Relaxed structures: Ca2TaPt3Si4

One point defect at a time was put into Ca2TaPt3Si4: Si vacancy (site 1 of 3); Si vacancy (site 2 of 3); Ta vacancy. The perfect cell has 40 atoms. Its lattice was held, and the atoms relaxed.

Ca2TaPt3Si4 (P-4m2), relaxed in r2SCAN:
{"group": "P-4m2", "cell": {"a": 4.111, "c": 10.587}, "sites": [["Ca", "2g", 0, 0.5, 0.2569], ["Pt", "1b", 0.5, 0.5, 0], ["Pt", "2g", 0, 0.5, 0.6218], ["Si", "1c", 0.5, 0.5, 0.5], ["Si", "1d", 0, 0, 0.5], ["Si", "2g", 0, 0.5, 0.8548], ["Ta", "1a", 0, 0, 0]]}

Ca2TaPt3Si4 (P-4m2), relaxed in PBEsol:
{"group": "P-4m2", "cell": {"a": 4.089, "c": 10.546}, "sites": [["Ca", "2g", 0, 0.5, 0.256], ["Pt", "1b", 0.5, 0.5, 0], ["Pt", "2g", 0, 0.5, 0.6227], ["Si", "1c", 0.5, 0.5, 0.5], ["Si", "1d", 0, 0, 0.5], ["Si", "2g", 0, 0.5, 0.8543], ["Ta", "1a", 0, 0, 0]]}

Ca2TaPt3Si4 (P-4m2), relaxed in r2SCAN+rVV10+SOC:
{"group": "P-4m2", "cell": {"a": 4.093, "c": 10.552}, "sites": [["Ca", "2g", 0, 0.5, 0.2571], ["Pt", "1b", 0.5, 0.5, 0], ["Pt", "2g", 0, 0.5, 0.6221], ["Si", "1c", 0.5, 0.5, 0.5], ["Si", "1d", 0, 0, 0.5], ["Si", "2g", 0, 0.5, 0.854], ["Ta", "1a", 0, 0, 0]]}

A neutral Si vacancy (site 1 of 3) in Ca2TaPt3Si4 (P-4m2), 40-atom cell, relaxed in r2SCAN:
{"group": "I-4m2", "cell": {"a": 8.222, "c": 21.174}, "sites": [["Ca", "8i", 0, 0.247, 0.8711], ["Ca", "8i", 0, 0.2517, 0.3701], ["Pt", "2a", 0, 0, 0], ["Pt", "2b", 0, 0, 0.5], ["Pt", "4f", 0, 0.5, 0.5002], ["Pt", "8i", 0, 0.2453, 0.1898], ["Pt", "8i", 0, 0.2527, 0.6884], ["Si", "2d", 0, 0.5, 0.75], ["Si", "4e", 0, 0, 0.2537], ["Si", "8h", 0.2468, 0.2532, 0.25], ["Si", "8i", 0, 0.2501, 0.5725], ["Si", "8i", 0, 0.2542, 0.0732], ["Ta", "8g", 0.2494, 0.2494, 0]]}

A neutral Si vacancy (site 1 of 3) in Ca2TaPt3Si4 (P-4m2), 40-atom cell, relaxed in PBEsol:
{"group": "I-4m2", "cell": {"a": 8.177, "c": 21.093}, "sites": [["Ca", "8i", 0, 0.2465, 0.8714], ["Ca", "8i", 0, 0.2509, 0.3707], ["Pt", "2a", 0, 0, 0], ["Pt", "2b", 0, 0, 0.5], ["Pt", "4f", 0, 0.5, 0.5004], ["Pt", "8i", 0, 0.2479, 0.1896], ["Pt", "8i", 0, 0.2526, 0.6882], ["Si", "2d", 0, 0.5, 0.75], ["Si", "4e", 0, 0, 0.2529], ["Si", "8h", 0.247, 0.253, 0.25], ["Si", "8i", 0, 0.2504, 0.5728], ["Si", "8i", 0, 0.2546, 0.0736], ["Ta", "8g", 0.2493, 0.2493, 0]]}

A neutral Si vacancy (site 1 of 3) in Ca2TaPt3Si4 (P-4m2), 40-atom cell, relaxed in r2SCAN+rVV10+SOC:
{"group": "I-4m2", "cell": {"a": 8.186, "c": 21.104}, "sites": [["Ca", "8i", 0, 0.2468, 0.871], ["Ca", "8i", 0, 0.2513, 0.37], ["Pt", "2a", 0, 0, 0], ["Pt", "2b", 0, 0, 0.5], ["Pt", "4f", 0, 0.5, 0.5003], ["Pt", "8i", 0, 0.2471, 0.1898], ["Pt", "8i", 0, 0.2527, 0.6884], ["Si", "2d", 0, 0.5, 0.75], ["Si", "4e", 0, 0, 0.2533], ["Si", "8h", 0.2469, 0.2531, 0.25], ["Si", "8i", 0, 0.2502, 0.5729], ["Si", "8i", 0, 0.2544, 0.0737], ["Ta", "8g", 0.2494, 0.2494, 0]]}

A neutral Si vacancy (site 2 of 3) in Ca2TaPt3Si4 (P-4m2), 40-atom cell, relaxed in r2SCAN:
{"group": "I-4m2", "cell": {"a": 8.222, "c": 21.174}, "sites": [["Ca", "8i", 0, 0.2488, 0.8807], ["Ca", "8i", 0, 0.2497, 0.3783], ["Pt", "8h", 0.2493, 0.2507, 0.75], ["Pt", "8i", 0, 0.2477, 0.5612], ["Pt", "8i", 0, 0.2583, 0.0613], ["Si", "2b", 0, 0, 0.5], ["Si", "4f", 0, 0.5, 0.502], ["Si", "8g", 0.2458, 0.2458, 0], ["Si", "8i", 0, 0.2493, 0.6773], ["Si", "8i", 0, 0.2503, 0.1769], ["Ta", "2c", 0, 0.5, 0.25], ["Ta", "2d", 0, 0.5, 0.75], ["Ta", "4e", 0, 0, 0.2494]]}

A neutral Si vacancy (site 2 of 3) in Ca2TaPt3Si4 (P-4m2), 40-atom cell, relaxed in PBEsol:
{"group": "I-4m2", "cell": {"a": 8.177, "c": 21.093}, "sites": [["Ca", "8i", 0, 0.2497, 0.1279], ["Ca", "8i", 0, 0.251, 0.63], ["Pt", "8g", 0.2493, 0.2493, 0.5], ["Pt", "8i", 0, 0.2438, 0.8115], ["Pt", "8i", 0, 0.2522, 0.3115], ["Si", "2c", 0, 0.5, 0.25], ["Si", "4e", 0, 0, 0.2514], ["Si", "8h", 0.2458, 0.2542, 0.75], ["Si", "8i", 0, 0.2497, 0.9267], ["Si", "8i", 0, 0.2508, 0.427], ["Ta", "2a", 0, 0, 0], ["Ta", "2b", 0, 0, 0.5], ["Ta", "4f", 0, 0.5, 0.5005]]}

A neutral Si vacancy (site 2 of 3) in Ca2TaPt3Si4 (P-4m2), 40-atom cell, relaxed in r2SCAN+rVV10+SOC:
{"group": "I-4m2", "cell": {"a": 8.186, "c": 21.104}, "sites": [["Ca", "8i", 0, 0.2497, 0.1285], ["Ca", "8i", 0, 0.2512, 0.6306], ["Pt", "8g", 0.2495, 0.2495, 0.5], ["Pt", "8i", 0, 0.2434, 0.811], ["Pt", "8i", 0, 0.2523, 0.3114], ["Si", "2c", 0, 0.5, 0.25], ["Si", "4e", 0, 0, 0.2519], ["Si", "8h", 0.2462, 0.2538, 0.75], ["Si", "8i", 0, 0.2498, 0.9264], ["Si", "8i", 0, 0.2507, 0.427], ["Ta", "2a", 0, 0, 0], ["Ta", "2b", 0, 0, 0.5], ["Ta", "4f", 0, 0.5, 0.5005]]}

A neutral Ta vacancy in Ca2TaPt3Si4 (P-4m2), 40-atom cell, relaxed in r2SCAN:
{"group": "I-4m2", "cell": {"a": 8.222, "c": 21.174}, "sites": [["Ca", "8i", 0, 0.2476, 0.6251], ["Ca", "8i", 0, 0.254, 0.1274], ["Pt", "8g", 0.2469, 0.2469, 0], ["Pt", "8i", 0, 0.2475, 0.809], ["Pt", "8i", 0, 0.2504, 0.3146], ["Si", "2c", 0, 0.5, 0.25], ["Si", "2d", 0, 0.5, 0.75], ["Si", "4e", 0, 0, 0.2528], ["Si", "8h", 0.246, 0.254, 0.25], ["Si", "8i", 0, 0.2478, 0.9255], ["Si", "8i", 0, 0.2503, 0.4334], ["Ta", "2a", 0, 0, 0], ["Ta", "4f", 0, 0.5, 0.503]]}

A neutral Ta vacancy in Ca2TaPt3Si4 (P-4m2), 40-atom cell, relaxed in PBEsol:
{"group": "I-4m2", "cell": {"a": 8.177, "c": 21.093}, "sites": [["Ca", "8i", 0, 0.249, 0.1252], ["Ca", "8i", 0, 0.2541, 0.6266], ["Pt", "8g", 0.2464, 0.2464, 0.5], ["Pt", "8i", 0, 0.2469, 0.3092], ["Pt", "8i", 0, 0.2511, 0.8155], ["Si", "2c", 0, 0.5, 0.25], ["Si", "2d", 0, 0.5, 0.75], ["Si", "4e", 0, 0, 0.2464], ["Si", "8h", 0.2454, 0.2546, 0.75], ["Si", "8i", 0, 0.2454, 0.9339], ["Si", "8i", 0, 0.2484, 0.4252], ["Ta", "2b", 0, 0, 0.5], ["Ta", "4f", 0, 0.5, 0.0027]]}

A neutral Ta vacancy in Ca2TaPt3Si4 (P-4m2), 40-atom cell, relaxed in r2SCAN+rVV10+SOC:
{"group": "I-4m2", "cell": {"a": 8.186, "c": 21.104}, "sites": [["Ca", "8i", 0, 0.2485, 0.6254], ["Ca", "8i", 0, 0.2539, 0.1273], ["Pt", "8g", 0.2465, 0.2465, 0], ["Pt", "8i", 0, 0.2471, 0.8091], ["Pt", "8i", 0, 0.2507, 0.315], ["Si", "2c", 0, 0.5, 0.25], ["Si", "2d", 0, 0.5, 0.75], ["Si", "4e", 0, 0, 0.2531], ["Si", "8h", 0.2457, 0.2543, 0.25], ["Si", "8i", 0, 0.2479, 0.4335], ["Si", "8i", 0, 0.2482, 0.9251], ["Ta", "2a", 0, 0, 0], ["Ta", "4f", 0, 0.5, 0.5028]]}
